Relaxed structures: Cd4SnS5

In Cd4SnS5, every Sn atom was replaced by Ge or Pb. Each began in the structure of Cd4SnS5, and the atoms and the lattice relaxed within its symmetry.

Cd4SnS5 (I4/mmm), relaxed in AM05 (VASP):
{"group": "I4/mmm", "cell": {"a": 3.881, "c": 27.306}, "sites": [["Cd", "4e", 0, 0, 0.2012], ["Cd", "4e", 0, 0, 0.3972], ["S", "2b", 0, 0, 0.5], ["S", "4e", 0, 0, 0.1024], ["S", "4e", 0, 0, 0.2993], ["Sn", "2a", 0, 0, 0]]}

Cd4SnS5 (I4/mmm), relaxed in r2SCAN+SOC (our DFT code):
{"group": "I4/mmm", "cell": {"a": 3.917, "c": 27.457}, "sites": [["Cd", "4e", 0, 0, 0.2013], ["Cd", "4e", 0, 0, 0.3972], ["S", "2b", 0, 0, 0.5], ["S", "4e", 0, 0, 0.1032], ["S", "4e", 0, 0, 0.2993], ["Sn", "2a", 0, 0, 0]]}

Cd4SnS5 (I4/mmm), relaxed in MS1 (VASP):
{"group": "I4/mmm", "cell": {"a": 3.94, "c": 27.583}, "sites": [["Cd", "4e", 0, 0, 0.2011], ["Cd", "4e", 0, 0, 0.397], ["S", "2b", 0, 0, 0.5], ["S", "4e", 0, 0, 0.1031], ["S", "4e", 0, 0, 0.2992], ["Sn", "2a", 0, 0, 0]]}

Cd4SnS5 (I4/mmm), relaxed in HISS (our DFT code):
{"group": "I4/mmm", "cell": {"a": 3.909, "c": 27.341}, "sites": [["Cd", "4e", 0, 0, 0.2014], ["Cd", "4e", 0, 0, 0.397], ["S", "2b", 0, 0, 0.5], ["S", "4e", 0, 0, 0.1036], ["S", "4e", 0, 0, 0.2992], ["Sn", "2a", 0, 0, 0]]}

Cd4SnS5 (I4/mmm), relaxed in HSE06 (our DFT code):
{"group": "I4/mmm", "cell": {"a": 3.922, "c": 27.434}, "sites": [["Cd", "4e", 0, 0, 0.2013], ["Cd", "4e", 0, 0, 0.3972], ["S", "2b", 0, 0, 0.5], ["S", "4e", 0, 0, 0.1036], ["S", "4e", 0, 0, 0.2993], ["Sn", "2a", 0, 0, 0]]}

Cd4GeS5 (I4/mmm), relaxed in PBEsol (our DFT code):
{"group": "I4/mmm", "cell": {"a": 3.806, "c": 26.959}, "sites": [["Cd", "4e", 0, 0, 0.1999], ["Cd", "4e", 0, 0, 0.3999], ["Ge", "2a", 0, 0, 0], ["S", "2b", 0, 0, 0.5], ["S", "4e", 0, 0, 0.0994], ["S", "4e", 0, 0, 0.3002]]}

Cd4GeS5 (I4/mmm), relaxed in r2SCAN+SOC (our DFT code):
{"group": "I4/mmm", "cell": {"a": 3.845, "c": 27.257}, "sites": [["Cd", "4e", 0, 0, 0.2], ["Cd", "4e", 0, 0, 0.3999], ["Ge", "2a", 0, 0, 0], ["S", "2b", 0, 0, 0.5], ["S", "4e", 0, 0, 0.0995], ["S", "4e", 0, 0, 0.3002]]}

Cd4GeS5 (I4/mmm), relaxed in MS1 (VASP):
{"group": "I4/mmm", "cell": {"a": 3.866, "c": 27.455}, "sites": [["Cd", "4e", 0, 0, 0.1999], ["Cd", "4e", 0, 0, 0.4], ["Ge", "2a", 0, 0, 0], ["S", "2b", 0, 0, 0.5], ["S", "4e", 0, 0, 0.0994], ["S", "4e", 0, 0, 0.3003]]}

Cd4GeS5 (I4/mmm), relaxed in HSE06 (our DFT code):
{"group": "I4/mmm", "cell": {"a": 3.85, "c": 27.233}, "sites": [["Cd", "4e", 0, 0, 0.1999], ["Cd", "4e", 0, 0, 0.4001], ["Ge", "2a", 0, 0, 0], ["S", "2b", 0, 0, 0.5], ["S", "4e", 0, 0, 0.0998], ["S", "4e", 0, 0, 0.3002]]}

Cd4PbS5 (I4/mmm), unstable to distortion according to a learned potential, relaxed in AM05 (VASP):
{"group": "I4/mmm", "cell": {"a": 3.933, "c": 27.282}, "sites": [["Cd", "4e", 0, 0, 0.2019], ["Cd", "4e", 0, 0, 0.3966], ["Pb", "2a", 0, 0, 0], ["S", "2b", 0, 0, 0.5], ["S", "4e", 0, 0, 0.1054], ["S", "4e", 0, 0, 0.299]]}

Cd4PbS5 (I4/mmm), unstable to distortion according to a learned potential, relaxed in r2SCAN+SOC (our DFT code):
{"group": "I4/mmm", "cell": {"a": 3.956, "c": 27.526}, "sites": [["Cd", "4e", 0, 0, 0.2019], ["Cd", "4e", 0, 0, 0.3962], ["Pb", "2a", 0, 0, 0], ["S", "2b", 0, 0, 0.5], ["S", "4e", 0, 0, 0.1054], ["S", "4e", 0, 0, 0.2988]]}

Cd4PbS5 (I4/mmm), unstable to distortion according to a learned potential, relaxed in MS1 (VASP):
{"group": "I4/mmm", "cell": {"a": 3.981, "c": 27.637}, "sites": [["Cd", "4e", 0, 0, 0.202], ["Cd", "4e", 0, 0, 0.3964], ["Pb", "2a", 0, 0, 0], ["S", "2b", 0, 0, 0.5], ["S", "4e", 0, 0, 0.1053], ["S", "4e", 0, 0, 0.299]]}

Cd4PbS5 (I4/mmm), unstable to distortion according to a learned potential, relaxed in HISS (our DFT code):
{"group": "I4/mmm", "cell": {"a": 3.958, "c": 27.305}, "sites": [["Cd", "4e", 0, 0, 0.202], ["Cd", "4e", 0, 0, 0.3963], ["Pb", "2a", 0, 0, 0], ["S", "2b", 0, 0, 0.5], ["S", "4e", 0, 0, 0.1058], ["S", "4e", 0, 0, 0.2989]]}

Cd4PbS5 (I4/mmm), unstable to distortion according to a learned potential, relaxed in HSE06 (our DFT code):
{"group": "I4/mmm", "cell": {"a": 3.966, "c": 27.47}, "sites": [["Cd", "4e", 0, 0, 0.202], ["Cd", "4e", 0, 0, 0.3962], ["Pb", "2a", 0, 0, 0], ["S", "2b", 0, 0, 0.5], ["S", "4e", 0, 0, 0.1056], ["S", "4e", 0, 0, 0.2989]]}

Cd4GeS5 (I4/mmm), held on the lattice of Cd4SnS5, relaxed in r2SCAN (our DFT code):
{"group": "I4/mmm", "cell": {"a": 3.918, "c": 27.461}, "sites": [["Cd", "4e", 0, 0, 0.2], ["Cd", "4e", 0, 0, 0.3998], ["Ge", "2a", 0, 0, 0], ["S", "2b", 0, 0, 0.5], ["S", "4e", 0, 0, 0.0999], ["S", "4e", 0, 0, 0.3001]]}

Cd4GeS5 (I4/mmm), held on the lattice of Cd4SnS5, relaxed in PBEsol (our DFT code):
{"group": "I4/mmm", "cell": {"a": 3.871, "c": 27.22}, "sites": [["Cd", "4e", 0, 0, 0.2], ["Cd", "4e", 0, 0, 0.3997], ["Ge", "2a", 0, 0, 0], ["S", "2b", 0, 0, 0.5], ["S", "4e", 0, 0, 0.0996], ["S", "4e", 0, 0, 0.3002]]}

Cd4GeS5 (I4/mmm), held on the lattice of Cd4SnS5, relaxed in r2SCAN+SOC (our DFT code):
{"group": "I4/mmm", "cell": {"a": 3.917, "c": 27.455}, "sites": [["Cd", "4e", 0, 0, 0.2], ["Cd", "4e", 0, 0, 0.3998], ["Ge", "2a", 0, 0, 0], ["S", "2b", 0, 0, 0.5], ["S", "4e", 0, 0, 0.1], ["S", "4e", 0, 0, 0.3001]]}

Cd4GeS5 (I4/mmm), held on the lattice of Cd4SnS5, relaxed in MS1 (VASP):
{"group": "I4/mmm", "cell": {"a": 3.94, "c": 27.579}, "sites": [["Cd", "4e", 0, 0, 0.1999], ["Cd", "4e", 0, 0, 0.4], ["Ge", "2a", 0, 0, 0], ["S", "2b", 0, 0, 0.5], ["S", "4e", 0, 0, 0.0998], ["S", "4e", 0, 0, 0.3002]]}

Cd4GeS5 (I4/mmm), held on the lattice of Cd4SnS5, relaxed in HSE06 (our DFT code):
{"group": "I4/mmm", "cell": {"a": 3.922, "c": 27.436}, "sites": [["Cd", "4e", 0, 0, 0.2], ["Cd", "4e", 0, 0, 0.3999], ["Ge", "2a", 0, 0, 0], ["S", "2b", 0, 0, 0.5], ["S", "4e", 0, 0, 0.1003], ["S", "4e", 0, 0, 0.3001]]}
